Crystal record: YCo3Si2 (Imma)

The starting structure is that of ErCo3Si2 (Imma), with Er replaced by Y.

Method
VASP relaxed the atoms and the lattice in PBE, with PBE PAW potentials (Si, Co, Y_sv), a 520 eV cutoff, Gaussian smearing of 0.1 eV and 6×6×6 k-points along the computed cell's own vectors. The spins are collinear and spin–orbit coupling is left out, so no moment has an orbital part. An atom's moment is the part within a sphere round it, so the atoms' moments needn't add up to the cell's.

Computing times, on virtual CPUs of a shared Intel Xeon server
Method | k-points | Work | Runs | Total CPU time
PBE (VASP) | 6×6×6 | 1 cell of 12 atoms, relaxed | 6 | 3.8 h
A total includes any relaxation, mostly from another method's geometry, and further runs for band edges, spin states, other properties or references, whose cells and meshes can differ.

The PBE formation energy is against the pure elements, each relaxed by the same method, and has no fitted corrections. In a test on known compounds, such values lay typically 0.05 eV per atom from measured enthalpies, and over 0.18 in one case of ten. It doesn't show whether the crystal is stable against other compounds.

Structure
The crystal is orthorhombic, Imma (No. 74), with a = 6.879 Å, b = 9.052 Å, c = 5.239 Å. These and the sites are of the conventional cell, and the computed one has 12 atoms.

Element | Site | Position | Spin moment in PBE (μB)
Si | 8h | 0, 0.0805, 0.2056 | 0.00
Co | 4c | 1/4, 1/4, 1/4 | 0.00
Co | 8f | 0.2768, 0, 0 | 0.00
Y | 4e | 0, 1/4, 0.7190 | 0.00

Results
Net spin moment of the 12-atom cell: PBE gives 0.00 μB
Formation energy: PBE gives −0.724 eV/atom
Volume: PBE gives 13.59 Å³ per atom

In PBE the state given has no atom with a moment of 0.1 μB or more, and no gap or one of under 0.1 eV. Its spins started with sizes of 2.5 μB on Co. The crystal was first relaxed from a start with parallel spins, and two other patterns of signs were then tried at that geometry. Both ended with much the same moments as the first. An order that wasn't tried may lie lower. The relaxation kept the symmetry of the atoms and their starting spins. Any distortions of under 0.02 Å were then averaged out.